Relaxed structures: CsK2Sb

In CsK2Sb, every Sb atom was replaced by As or Bi. Each began in the structure of CsK2Sb, and the atoms and the lattice relaxed within its symmetry.

CsK2Sb (Fm-3m), relaxed in r2SCAN (VASP):
{"group": "Fm-3m", "cell": {"a": 8.647}, "sites": [["Cs", "4a", 0, 0, 0], ["K", "8c", 0.25, 0.25, 0.25], ["Sb", "4b", 0, 0, 0.5]]}

CsK2Sb (Fm-3m), relaxed in LDA (GPAW):
{"group": "Fm-3m", "cell": {"a": 8.326}, "sites": [["Cs", "4a", 0, 0, 0], ["K", "8c", 0.25, 0.25, 0.25], ["Sb", "4b", 0, 0, 0.5]]}

CsK2Sb (Fm-3m), relaxed in TM (VASP):
{"group": "Fm-3m", "cell": {"a": 8.542}, "sites": [["Cs", "4a", 0, 0, 0], ["K", "8c", 0.25, 0.25, 0.25], ["Sb", "4b", 0, 0, 0.5]]}

CsK2As (Fm-3m), relaxed in r2SCAN (VASP):
{"group": "Fm-3m", "cell": {"a": 8.277}, "sites": [["As", "4b", 0, 0, 0.5], ["Cs", "4a", 0, 0, 0], ["K", "8c", 0.25, 0.25, 0.25]]}

CsK2As (Fm-3m), relaxed in PBEsol (VASP):
{"group": "Fm-3m", "cell": {"a": 8.206}, "sites": [["As", "4b", 0, 0, 0.5], ["Cs", "4a", 0, 0, 0], ["K", "8c", 0.25, 0.25, 0.25]]}

CsK2As (Fm-3m), relaxed in LDA (GPAW):
{"group": "Fm-3m", "cell": {"a": 7.993}, "sites": [["As", "4b", 0, 0, 0.5], ["Cs", "4a", 0, 0, 0], ["K", "8c", 0.25, 0.25, 0.25]]}

CsK2As (Fm-3m), relaxed in TM (VASP):
{"group": "Fm-3m", "cell": {"a": 8.192}, "sites": [["As", "4b", 0, 0, 0.5], ["Cs", "4a", 0, 0, 0], ["K", "8c", 0.25, 0.25, 0.25]]}

CsK2Bi (Fm-3m), relaxed in r2SCAN (VASP):
{"group": "Fm-3m", "cell": {"a": 8.791}, "sites": [["Bi", "4b", 0, 0, 0.5], ["Cs", "4a", 0, 0, 0], ["K", "8c", 0.25, 0.25, 0.25]]}

CsK2Bi (Fm-3m), relaxed in PBEsol (VASP):
{"group": "Fm-3m", "cell": {"a": 8.702}, "sites": [["Bi", "4b", 0, 0, 0.5], ["Cs", "4a", 0, 0, 0], ["K", "8c", 0.25, 0.25, 0.25]]}

CsK2Bi (Fm-3m), relaxed in LDA (GPAW):
{"group": "Fm-3m", "cell": {"a": 8.469}, "sites": [["Bi", "4b", 0, 0, 0.5], ["Cs", "4a", 0, 0, 0], ["K", "8c", 0.25, 0.25, 0.25]]}

CsK2Bi (Fm-3m), relaxed in TM (VASP):
{"group": "Fm-3m", "cell": {"a": 8.691}, "sites": [["Bi", "4b", 0, 0, 0.5], ["Cs", "4a", 0, 0, 0], ["K", "8c", 0.25, 0.25, 0.25]]}

CsK2As (Fm-3m), held on the lattice of CsK2Sb, relaxed in r2SCAN (VASP):
{"group": "Fm-3m", "cell": {"a": 8.647}, "sites": [["As", "4b", 0, 0, 0.5], ["Cs", "4a", 0, 0, 0], ["K", "8c", 0.25, 0.25, 0.25]]}

CsK2As (Fm-3m), held on the lattice of CsK2Sb, relaxed in PBEsol (VASP):
{"group": "Fm-3m", "cell": {"a": 8.554}, "sites": [["As", "4b", 0, 0, 0.5], ["Cs", "4a", 0, 0, 0], ["K", "8c", 0.25, 0.25, 0.25]]}

CsK2As (Fm-3m), held on the lattice of CsK2Sb, relaxed in LDA (GPAW):
{"group": "Fm-3m", "cell": {"a": 8.326}, "sites": [["As", "4b", 0, 0, 0.5], ["Cs", "4a", 0, 0, 0], ["K", "8c", 0.25, 0.25, 0.25]]}

CsK2As (Fm-3m), held on the lattice of CsK2Sb, relaxed in TM (VASP):
{"group": "Fm-3m", "cell": {"a": 8.54}, "sites": [["As", "4b", 0, 0, 0.5], ["Cs", "4a", 0, 0, 0], ["K", "8c", 0.25, 0.25, 0.25]]}
